Crystal record: BaHfS3 (Cmmm)

The starting structure is a calculated one from the Alexandria database (agm003704854).

How was it computed?
Structure relaxed by HSE06 in our DFT code. Relaxed separately: r2SCAN (our DFT code) and r2SCAN+SOC (our DFT code).

Computing times, on virtual CPUs of a shared AMD EPYC server
Method | k-points | One run
HSE06 (our DFT code) | 4×4×5 | 48 s on 4 CPUs
HSE06 (VASP) | 3×3×3 | not given
r2SCAN (our DFT code) | 4×4×5 | 55 s on 1 CPU
r2SCAN+SOC (our DFT code) | 4×4×5 | 51 s on 2 CPUs
TASK (GPAW) | 4×4×5 | not given
M06 (VASP) | 2×2×3 | not given
One run is the wall time to compute the 10-atom cell from scratch, at fixed geometry with those k-points, plus any analysis of its bands, orbitals and charges, which differs between methods. Semilocal runs correct the energies, forces and stresses of HSE06 (VASP) for a coarse k-mesh, and a single run's time leaves them out.

The formation energy's elemental references include the S8 molecule.

Where are the atoms?
The crystal is orthorhombic (Cmmm). Its primitive cell in extended XYZ format, in Å:
10
Lattice="3.4546 -7.2997 0 3.4546 7.2997 0 0 0 4.964" pbc="T T T"
S 1.727 3.65 2.482
S 1.727 -3.65 2.482
S 1.662 0 2.482
S 5.248 0 2.482
S 3.455 -1.951 0
S 3.455 1.951 0
Ba 3.455 -5.096 0
Ba 3.455 5.096 0
Hf 3.455 -1.768 2.482
Hf 3.455 1.768 2.482

Hf has 6 S at 2.49 to 2.55 Å.

What does the calculation predict?
Property | HSE06 | r2SCAN | r2SCAN+SOC
Band gap (eV) | 1.63 | 1.17 | 1.16
Formation energy (eV/atom) | −1.997 | −2.112 | −2.110
Volume per atom (Å³) | 25.04 | 25.04 | 25.01
Harmonic-mean hole mass (m_e) | n/a | 0.68 | 0.67

In HSE06 the gap is indirect. M06 typically makes a semiconductor's gap 0.5 eV too wide. The hybrid M06 in the program VASP disagrees on the band gap, giving 2.46 eV. LDA in the program ABINIT disagrees on the band gap, giving 0.68 eV.

What has been measured?
A sample of this composition has been made, with a cell that fits Pnma (Romagnoli et al., 2025).

What is known of its stability?
At 0 K, PBEsol in our DFT code finds almost no stiffness against one strain.